Relaxed structures: NaH

Films of NaH with (001) faces were cut to different thicknesses. Each has the bulk's composition, and bare surfaces. The in-plane lattice was held at the bulk's, and all atoms relaxed.

The (001) surface of NaH (Fm-3m), 7.2 Å film, relaxed in r2SCAN (VASP) (doubtful):
6
Lattice="3.3793 0 0 0 3.3793 0 0 0 17.7779" pbc="T T F"
H 0 0 6.492
Na 1.69 1.69 6.514
Na 0 0 8.889
H 1.69 1.69 8.889
H 0 0 11.285
Na 1.69 1.69 11.264

The (001) surface of NaH (Fm-3m), 7.2 Å film, relaxed in PBEsol (GPAW):
6
Lattice="3.3785 0 0 0 3.3785 0 0 0 17.7779" pbc="T T F"
H 0 0 6.485
Na 1.689 1.689 6.502
Na 0 0 8.889
H 1.689 1.689 8.889
H 0 0 11.293
Na 1.689 1.689 11.275

The (001) surface of NaH (Fm-3m), 7.2 Å film, relaxed in LDA (ABINIT):
6
Lattice="3.3178 0 0 0 3.3178 0 0 0 17.7779" pbc="T T F"
H 0 0 6.543
Na 1.659 1.659 6.555
Na 0 0 8.889
H 1.659 1.659 8.889
H 0 0 11.235
Na 1.659 1.659 11.222

The (001) surface of NaH (Fm-3m), 9.6 Å film, relaxed in r2SCAN (VASP):
8
Lattice="3.3793 0 0 0 3.3793 0 0 0 20.1668" pbc="T T F"
H 0 0 6.477
Na 1.69 1.69 6.496
Na 0 0 8.882
H 1.69 1.69 8.884
H 0 0 11.283
Na 1.69 1.69 11.285
Na 0 0 13.671
H 1.69 1.69 13.69

The (001) surface of NaH (Fm-3m), 9.6 Å film, relaxed in PBEsol (GPAW):
8
Lattice="3.3785 0 0 0 3.3785 0 0 0 20.1668" pbc="T T F"
H 0 0 6.479
Na 1.689 1.689 6.496
Na 0 0 8.882
H 1.689 1.689 8.883
H 0 0 11.283
Na 1.689 1.689 11.284
Na 0 0 13.671
H 1.689 1.689 13.688

The (001) surface of NaH (Fm-3m), 9.6 Å film, relaxed in LDA (ABINIT):
8
Lattice="3.3178 0 0 0 3.3178 0 0 0 20.1668" pbc="T T F"
H 0 0 6.563
Na 1.659 1.659 6.575
Na 0 0 8.91
H 1.659 1.659 8.91
H 0 0 11.256
Na 1.659 1.659 11.257
Na 0 0 13.591
H 1.659 1.659 13.604

The (001) surface of NaH (Fm-3m), 11.9 Å film, relaxed in r2SCAN (VASP):
10
Lattice="3.3793 0 0 0 3.3793 0 0 0 22.5557" pbc="T T F"
H 0 0 6.482
Na 1.69 1.69 6.5
Na 0 0 8.885
H 1.69 1.69 8.885
H 0 0 11.278
Na 1.69 1.69 11.278
Na 0 0 13.671
H 1.69 1.69 13.67
H 0 0 16.074
Na 1.69 1.69 16.055

The (001) surface of NaH (Fm-3m), 11.9 Å film, relaxed in PBEsol (GPAW):
10
Lattice="3.3785 0 0 0 3.3785 0 0 0 22.5557" pbc="T T F"
H 0 0 6.472
Na 1.689 1.689 6.49
Na 0 0 8.876
H 1.689 1.689 8.877
H 0 0 11.278
Na 1.689 1.689 11.278
Na 0 0 13.68
H 1.689 1.689 13.679
H 0 0 16.084
Na 1.689 1.689 16.066

The (001) surface of NaH (Fm-3m), 11.9 Å film, relaxed in LDA (ABINIT):
10
Lattice="3.3178 0 0 0 3.3178 0 0 0 22.5557" pbc="T T F"
H 0 0 6.587
Na 1.659 1.659 6.6
Na 0 0 8.931
H 1.659 1.659 8.933
H 0 0 11.278
Na 1.659 1.659 11.278
Na 0 0 13.625
H 1.659 1.659 13.623
H 0 0 15.969
Na 1.659 1.659 15.956

The (001) surface of NaH (Fm-3m), 14.3 Å film, relaxed in r2SCAN (VASP) (doubtful):
12
Lattice="3.3793 0 0 0 3.3793 0 0 0 24.9447" pbc="T T F"
H 0 0 6.507
Na 1.69 1.69 6.53
Na 0 0 8.904
H 1.69 1.69 8.908
H 0 0 11.287
Na 1.69 1.69 11.298
Na 0 0 13.647
H 1.69 1.69 13.657
H 0 0 16.037
Na 1.69 1.69 16.041
Na 0 0 18.415
H 1.69 1.69 18.437

The (001) surface of NaH (Fm-3m), 14.3 Å film, relaxed in PBEsol (GPAW):
12
Lattice="3.3785 0 0 0 3.3785 0 0 0 24.9447" pbc="T T F"
H 0 0 6.465
Na 1.689 1.689 6.483
Na 0 0 8.869
H 1.689 1.689 8.87
H 0 0 11.271
Na 1.689 1.689 11.271
Na 0 0 13.673
H 1.689 1.689 13.673
H 0 0 16.075
Na 1.689 1.689 16.076
Na 0 0 18.462
H 1.689 1.689 18.479

The (001) surface of NaH (Fm-3m), 14.3 Å film, relaxed in LDA (ABINIT):
12
Lattice="3.3178 0 0 0 3.3178 0 0 0 24.9447" pbc="T T F"
H 0 0 6.607
Na 1.659 1.659 6.619
Na 0 0 8.953
H 1.659 1.659 8.954
H 0 0 11.3
Na 1.659 1.659 11.3
Na 0 0 13.645
H 1.659 1.659 13.645
H 0 0 15.991
Na 1.659 1.659 15.991
Na 0 0 18.325
H 1.659 1.659 18.338
